Computed properties of Sn3Mo2SSe9 (P3m1)

This crystal was derived from Hf3Zr2SSe9 (P3m1; itself made from HfSe2 by substitution) by replacing Hf by Sn, then replacing Zr by Mo.

The geometry is from r2SCAN+rVV10 (VASP, 450 eV cutoff) under symmetry constraints. Values from rev-vdW-DF2 (VASP) follow a separate relaxation.

Computing times, on virtual CPUs of a shared AMD EPYC server
Method | k-points | One run
r2SCAN+rVV10 (VASP) | 9×9×1 | 4.3 min on 8 CPUs
rev-vdW-DF2 (VASP) | 9×9×1 | 3.5 min on 4 CPUs
TM (VASP) | 9×9×1 | 6.3 min on 2 CPUs
HSE06 (VASP) | 5×5×1 | 12 min on 16 CPUs
One run is the wall time to compute the 15-atom cell from scratch, at fixed geometry with those k-points, plus any analysis of its bands, orbitals and charges, which differs between methods.

A machine-learned potential finds that this structure, once disturbed, distorts and gains at least 59 meV per atom. The formation energy's elemental references include the S8 molecule. The density of states is a broadened average over interpolated bands, and can be 20% or more from the value at the Fermi level itself.

Trigonal, P3m1 (No. 156), with a = 3.652 Å, c = 30.700 Å
S 1b (1/3, 2/3, 0.0520)
Se 1c (2/3, 1/3, 0.1457), 1c (2/3, 1/3, 0.3411), 1b (1/3, 2/3, 0.2442), 1c (2/3, 1/3, 0.5513), 1b (1/3, 2/3, 0.4476), 1c (2/3, 1/3, 0.7547), 1b (1/3, 2/3, 0.6579), 1c (2/3, 1/3, 0.9507), 1b (1/3, 2/3, 0.8532)
Mo 1a (0, 0, 0.1949), 1a (0, 0, 0.8039)
Sn 1a (0, 0, 0.0038), 1a (0, 0, 0.3944), 1a (0, 0, 0.6046)

Property | Method and value
Formation energy (eV/atom) | r2SCAN+rVV10 gives −0.388, rev-vdW-DF2 gives −0.308
Volume per atom (Å³) | r2SCAN+rVV10 gives 23.65, rev-vdW-DF2 gives 23.41
Density of states within 0.4 eV of E_F (states/eV per atom) | r2SCAN+rVV10 gives 0.33, rev-vdW-DF2 gives 0.41

It has no band gap in r2SCAN+rVV10, and the states at the Fermi level are mainly Mo d.